Relaxed structures: Ti6In2O

In Ti6In2O, every In atom was replaced by Al, Sc or Ga. Each began in the structure of Ti6In2O, and the atoms and the lattice relaxed within its symmetry.

Ti6In2O (P-3m1), relaxed in N12 (VASP):
{"group": "P-3m1", "cell": {"a": 5.874, "c": 4.749}, "sites": [["In", "2d", "1/3", "2/3", 0.2416], ["O", "1a", 0, 0, 0], ["Ti", "6i", 0.1646, 0.3292, 0.7385]]}

Ti6In2O (P-3m1), relaxed in LDA (VASP):
{"group": "P-3m1", "cell": {"a": 5.805, "c": 4.698}, "sites": [["In", "2d", "1/3", "2/3", 0.7605], ["O", "1a", 0, 0, 0], ["Ti", "6i", 0.1651, 0.3301, 0.263]]}

Ti6In2O (P-3m1), relaxed in r2SCAN+D3(BJ) (our DFT code):
{"group": "P-3m1", "cell": {"a": 5.875, "c": 4.761}, "sites": [["In", "2d", "1/3", "2/3", 0.2398], ["O", "1a", 0, 0, 0], ["Ti", "6i", 0.1655, 0.331, 0.7357]]}

Ti6In2O (P-3m1), relaxed in HISS (our DFT code):
{"group": "P-3m1", "cell": {"a": 5.864, "c": 4.78}, "sites": [["In", "2d", "1/3", "2/3", 0.7631], ["O", "1a", 0, 0, 0], ["Ti", "6i", 0.1657, 0.3314, 0.2726]]}

Ti6In2O (P-3m1), relaxed in HSE06 (our DFT code):
{"group": "P-3m1", "cell": {"a": 5.889, "c": 4.782}, "sites": [["In", "2d", "1/3", "2/3", 0.7624], ["O", "1a", 0, 0, 0], ["Ti", "6i", 0.1655, 0.3311, 0.2694]]}

Ti6Al2O (P-3m1), relaxed in r2SCAN+D3(BJ) (our DFT code):
{"group": "P-3m1", "cell": {"a": 5.74, "c": 4.644}, "sites": [["Al", "2d", "1/3", "2/3", 0.7558], ["O", "1a", 0, 0, 0], ["Ti", "6i", 0.1697, 0.3395, 0.2623]]}

Ti6Al2O (P-3m1), relaxed in HSE06 (our DFT code):
{"group": "P-3m1", "cell": {"a": 5.75, "c": 4.664}, "sites": [["Al", "2d", "1/3", "2/3", 0.2455], ["O", "1a", 0, 0, 0], ["Ti", "6i", 0.1698, 0.3395, 0.7336]]}

Ti6Sc2O (P-3m1), relaxed in PBEsol (our DFT code):
{"group": "P-3m1", "cell": {"a": 6.033, "c": 4.703}, "sites": [["O", "1a", 0, 0, 0], ["Sc", "2d", "1/3", "2/3", 0.7497], ["Ti", "6i", 0.1617, 0.3234, 0.2584]]}

Ti6Sc2O (P-3m1), relaxed in LDA (VASP):
{"group": "P-3m1", "cell": {"a": 5.966, "c": 4.638}, "sites": [["O", "1a", 0, 0, 0], ["Sc", "2d", "1/3", "2/3", 0.7531], ["Ti", "6i", 0.1622, 0.3244, 0.2599]]}

Ti6Sc2O (P-3m1), relaxed in r2SCAN+D3(BJ) (our DFT code):
{"group": "P-3m1", "cell": {"a": 6.054, "c": 4.728}, "sites": [["O", "1a", 0, 0, 0], ["Sc", "2d", "1/3", "2/3", 0.7452], ["Ti", "6i", 0.1618, 0.3236, 0.2582]]}

Ti6Sc2O (P-3m1), relaxed in HSE06 (our DFT code):
{"group": "P-3m1", "cell": {"a": 6.053, "c": 4.793}, "sites": [["O", "1a", 0, 0, 0], ["Sc", "2d", "1/3", "2/3", 0.7426], ["Ti", "6i", 0.1613, 0.3227, 0.2637]]}

Ti6Ga2O (P-3m1), relaxed in PBEsol (our DFT code):
{"group": "P-3m1", "cell": {"a": 5.679, "c": 4.614}, "sites": [["Ga", "2d", "1/3", "2/3", 0.7564], ["O", "1a", 0, 0, 0], ["Ti", "6i", 0.1702, 0.3405, 0.2621]]}

Ti6Ga2O (P-3m1), relaxed in N12 (VASP):
{"group": "P-3m1", "cell": {"a": 5.682, "c": 4.613}, "sites": [["Ga", "2d", "1/3", "2/3", 0.7559], ["O", "1a", 0, 0, 0], ["Ti", "6i", 0.17, 0.34, 0.2608]]}

Ti6Ga2O (P-3m1), relaxed in LDA (VASP):
{"group": "P-3m1", "cell": {"a": 5.62, "c": 4.569}, "sites": [["Ga", "2d", "1/3", "2/3", 0.2426], ["O", "1a", 0, 0, 0], ["Ti", "6i", 0.1705, 0.3411, 0.737]]}

Ti6Ga2O (P-3m1), relaxed in r2SCAN+D3(BJ) (our DFT code):
{"group": "P-3m1", "cell": {"a": 5.684, "c": 4.628}, "sites": [["Ga", "2d", "1/3", "2/3", 0.7559], ["O", "1a", 0, 0, 0], ["Ti", "6i", 0.1707, 0.3413, 0.2637]]}

Ti6Ga2O (P-3m1), relaxed in HISS (our DFT code):
{"group": "P-3m1", "cell": {"a": 5.679, "c": 4.652}, "sites": [["Ga", "2d", "1/3", "2/3", 0.2459], ["O", "1a", 0, 0, 0], ["Ti", "6i", 0.1705, 0.3409, 0.7305]]}

Ti6Ga2O (P-3m1), relaxed in HSE06 (our DFT code):
{"group": "P-3m1", "cell": {"a": 5.705, "c": 4.655}, "sites": [["Ga", "2d", "1/3", "2/3", 0.7558], ["O", "1a", 0, 0, 0], ["Ti", "6i", 0.1704, 0.3407, 0.2675]]}

Ti6Al2O (P-3m1), held on the lattice of Ti6In2O, relaxed in r2SCAN (our DFT code):
{"group": "P-3m1", "cell": {"a": 5.916, "c": 4.788}, "sites": [["Al", "2d", "1/3", "2/3", 0.7523], ["O", "1a", 0, 0, 0], ["Ti", "6i", 0.1682, 0.3363, 0.2615]]}

Ti6Al2O (P-3m1), held on the lattice of Ti6In2O, relaxed in PBEsol (our DFT code):
{"group": "P-3m1", "cell": {"a": 5.867, "c": 4.743}, "sites": [["Al", "2d", "1/3", "2/3", 0.2455], ["O", "1a", 0, 0, 0], ["Ti", "6i", 0.1679, 0.3358, 0.7398]]}

Ti6Al2O (P-3m1), held on the lattice of Ti6In2O, relaxed in LDA (VASP):
{"group": "P-3m1", "cell": {"a": 5.805, "c": 4.698}, "sites": [["Al", "2d", "1/3", "2/3", 0.2442], ["O", "1a", 0, 0, 0], ["Ti", "6i", 0.1679, 0.3359, 0.7388]]}

Ti6Al2O (P-3m1), held on the lattice of Ti6In2O, relaxed in r2SCAN+D3(BJ) (our DFT code):
{"group": "P-3m1", "cell": {"a": 5.876, "c": 4.76}, "sites": [["Al", "2d", "1/3", "2/3", 0.247], ["O", "1a", 0, 0, 0], ["Ti", "6i", 0.1686, 0.3371, 0.7383]]}

Ti6Al2O (P-3m1), held on the lattice of Ti6In2O, relaxed in HSE06 (our DFT code):
{"group": "P-3m1", "cell": {"a": 5.89, "c": 4.781}, "sites": [["Al", "2d", "1/3", "2/3", 0.2494], ["O", "1a", 0, 0, 0], ["Ti", "6i", 0.1686, 0.3373, 0.7322]]}
